Relaxed structures: HfZrO4

Biaxial strain was applied to HfZrO4 in the (001) plane. Positive strain is tensile. Indices refer to the conventional cell of the ordered crystal (Pc). The atoms and the rest of the lattice relaxed, so that the only stress is the imposed one.

HfZrO4 (Pc), -3% biaxial strain in the (001) plane, relaxed in PBE (VASP):
{"group": "Pc", "cell": {"a": 5.011, "b": 5.06, "c": 5.489, "beta": 98.44}, "sites": [["Hf", "2a", 0.7234, 0.2913, 0.2904], ["O", "2a", 0.0568, 0.0592, 0.3668], ["O", "2a", 0.4481, 0.4946, 0.9717], ["O", "2a", 0.5563, 0.0048, 0.0308], ["O", "2a", 0.9406, 0.4461, 0.6281], ["Zr", "2a", 0.2748, 0.2094, 0.7122]]}

HfZrO4 (Pc), -1.5% biaxial strain in the (001) plane, relaxed in PBE (VASP):
{"group": "Pc", "cell": {"a": 5.089, "b": 5.139, "c": 5.419, "beta": 99.06}, "sites": [["Hf", "2a", 0.7229, 0.2924, 0.2915], ["O", "2a", 0.062, 0.0713, 0.3552], ["O", "2a", 0.4496, 0.4933, 0.9754], ["O", "2a", 0.555, 0.0059, 0.0269], ["O", "2a", 0.9352, 0.4333, 0.64], ["Zr", "2a", 0.2753, 0.2081, 0.711]]}

HfZrO4 (Pc), +1.5% biaxial strain in the (001) plane, relaxed in PBE (VASP):
{"group": "Pc", "cell": {"a": 5.244, "b": 5.295, "c": 5.293, "beta": 100.3}, "sites": [["Hf", "2a", 0.7242, 0.2943, 0.2927], ["O", "2a", 0.0658, 0.0856, 0.3409], ["O", "2a", 0.4555, 0.4921, 0.9785], ["O", "2a", 0.5493, 0.0068, 0.023], ["O", "2a", 0.9309, 0.4183, 0.6553], ["Zr", "2a", 0.2743, 0.2062, 0.7095]]}

HfZrO4 (Pc), +3% biaxial strain in the (001) plane, relaxed in PBE (VASP):
{"group": "Pc", "cell": {"a": 5.321, "b": 5.374, "c": 5.245, "beta": 101.02}, "sites": [["Hf", "2a", 0.7251, 0.2961, 0.2928], ["O", "2a", 0.0655, 0.0891, 0.3373], ["O", "2a", 0.4594, 0.4917, 0.9778], ["O", "2a", 0.5455, 0.0075, 0.0233], ["O", "2a", 0.931, 0.4147, 0.6596], ["Zr", "2a", 0.2736, 0.2046, 0.7093]]}

HfZrO4 (Pc), +3% biaxial strain in the (001) plane, other dimensions held, relaxed in PBE (VASP):
{"group": "Pc", "cell": {"a": 5.321, "b": 5.374, "c": 5.356, "beta": 99.94}, "sites": [["Hf", "2a", 0.7266, 0.2987, 0.2902], ["O", "2a", 0.0626, 0.0798, 0.3487], ["O", "2a", 0.4618, 0.4917, 0.9701], ["O", "2a", 0.5424, 0.0089, 0.0316], ["O", "2a", 0.9337, 0.424, 0.6476], ["Zr", "2a", 0.2728, 0.2023, 0.7118]]}
